Tetragonal SrCaTa2O6 from first principles

SrCaTa2O6 was built from SrCaRu2O6 (P4/mmm; itself made from SrRuO3 by substitution) by replacing Ru by Ta.

We optimised the atoms and lattice with plane-wave PBE in VASP, keeping the symmetry. For comparison we relaxed it with the machine-learned potential SevenNet-l3i5.

Computing times, on virtual CPUs of a shared server
Method | k-points | One run
PBE (VASP) | 6×6×9 | 2.7 min on 1 CPU
SCAN (VASP) | 6×6×9 | 5.8 min on 2 CPUs
SevenNet-l3i5 | n/a | under 1 s on 1 CPU
One run is the wall time to compute the 10-atom cell from scratch, at fixed geometry with those k-points, plus any analysis of its bands, orbitals and charges, which differs between methods.

A machine-learned potential finds that this structure, once disturbed, distorts and gains at least 24 meV per atom. The density of states is a broadened average over interpolated bands, and can be 20% or more from the value at the Fermi level itself.

The crystal is tetragonal, P4/mmm (No. 123), with a = 5.718 Å, c = 4.049 Å. Its sites are O 4j (0.252, 0.252, 0), 2e (0, 1/2, 1/2); Ca 1d (1/2, 1/2, 1/2); Sr 1b (0, 0, 1/2); Ta 2f (0, 1/2, 0).

At 0 K, SevenNet-l3i5 finds it unstable, with imaginary vibration at the zone centre (down to 130i cm⁻¹).

Property | Method and value
Formation energy (eV/atom) | PBE gives −2.823, SevenNet-l3i5 gives −2.812
Volume per atom (Å³) | PBE gives 13.24, SevenNet-l3i5 gives 13.24
Density of states at E_F (states/eV per atom) | PBE gives 0.25

It has no band gap in PBE, and the states at the Fermi level are mainly Ta d.